Cs2MgSnCl6 (Fm-3m)

The starting structure is a calculated one from the Alexandria database (agm004929309).

The geometry is from HSE06 (VASP, 450 eV cutoff) under symmetry constraints. Values from r2SCAN (VASP) and the machine-learned potential PET-MAD-S 1.6 follow a separate relaxation.

Computing times, on virtual CPUs of a shared Intel Xeon server
Method | k-points | One run
HSE06 (VASP) | 3×3×3 | not given
r2SCAN (VASP) | 5×5×5 | not given
MS2 (GPAW) | 5×5×5 | 6.4 min on 2 CPUs
DD-RSH-CAM (VASP) | 3×3×3 | not given
PET-MAD-S 1.6 | n/a | under 1 s on 1 CPU
One run is the wall time to compute the 10-atom cell from scratch, at fixed geometry with those k-points, plus any analysis of its bands, orbitals and charges, which differs between methods. One run of DD-RSH-CAM (VASP) leaves out the run for its permittivity. Semilocal runs correct the energies, forces and stresses of HSE06 (VASP) for a coarse k-mesh, and a single run's time leaves them out.

The crystal is cubic (Fm-3m). Its primitive cell in extended XYZ format, in Å:
10
Lattice="0 5.3412 5.3412 5.3412 0 5.3412 5.3412 5.3412 0" pbc="T T T"
Mg 0 0 0
Cl 2.522 5.341 5.341
Cl 8.161 5.341 5.341
Cl 5.341 2.522 5.341
Cl 5.341 8.161 5.341
Cl 5.341 5.341 2.522
Cl 5.341 5.341 8.161
Sn 5.341 5.341 5.341
Cs 2.671 2.671 2.671
Cs 8.012 8.012 8.012

Mg has 6 Cl at 2.52 Å; Sn has 6 Cl at 2.82 Å.

Property | HSE06 | r2SCAN | PET-MAD-S 1.6
Band gap (eV) | 3.93 | 3.46 | n/a
Formation energy (eV/atom) | −1.768 | −1.931 | −1.962
Volume per atom (Å³) | 30.48 | 29.98 | 30.09
Bulk modulus (GPa) | n/a | n/a | 29
Harmonic-mean electron mass (m_e) | n/a | 0.474 | n/a
Harmonic-mean hole mass (m_e) | n/a | 1.36 | n/a

In HSE06 the gap is indirect. The hybrid DD-RSH-CAM in the program VASP disagrees on the band gap, giving 5.05 eV.

At 0 K, PBEsol in the program GPAW finds no imaginary vibration at the zone centre, though PBEsol in the program VASP finds a vibration that is very soft or unstable.